Computed properties of SrCa2Cu9 (R-3m)

SrCa2Cu9 was built from CaNi3 (R-3m) by replacing 33.3% of the Ca by Sr in an ordered pattern, then replacing Ni by Cu.

Structure relaxed by PBEsol in the program Quantum ESPRESSO. Relaxed separately: the machine-learned potential MACE-MPA-0.

Computing times, on virtual CPUs of a shared Intel Xeon server
Method | k-points | One run
PBEsol (Quantum ESPRESSO) | 7×7×7 | 5.9 min on 8 CPUs
r2SCAN (VASP) | 7×7×7 | not given
MACE-MPA-0 | n/a | 1 s on 1 CPU
One run is the wall time to compute the 12-atom cell from scratch, at fixed geometry with those k-points, plus any analysis of its bands, orbitals and charges, which differs between methods.

The density of states is a broadened average over interpolated bands, and can be 20% or more from the value at the Fermi level itself. A review of the runs doubts the density of states, as the average over energy may be far from the value at the Fermi level itself, and can even change the other way.

Property | Method and value
Formation energy (eV/atom) | PBEsol gives −0.072, MACE-MPA-0 gives −0.095
Volume per atom (Å³) | PBEsol gives 15.84, MACE-MPA-0 gives 16.95
Bulk modulus (GPa) | MACE-MPA-0 gives 66
Density of states within 0.4 eV of E_F (states/eV per atom) | PBEsol gives 0.45

It has no band gap in PBEsol, and the states at the Fermi level are mainly Cu p and Cu d.

At 0 K, MACE-MPA-0 finds no imaginary vibration in a supercell of 48 atoms.

{"space_group": "R-3m (No. 166, hexagonal axes)", "abc_angstrom": [5.166, 5.166, 24.679], "angles": [90, 90, 120], "sites": [["Sr", "3a", 0, 0, 0], ["Ca", "6c", 0, 0, 0.1425], ["Cu", "3b", 0, 0, 0.5], ["Cu", "6c", 0, 0, 0.3318], ["Cu", "18h", 0.0034, 0.5017, 0.0816]]}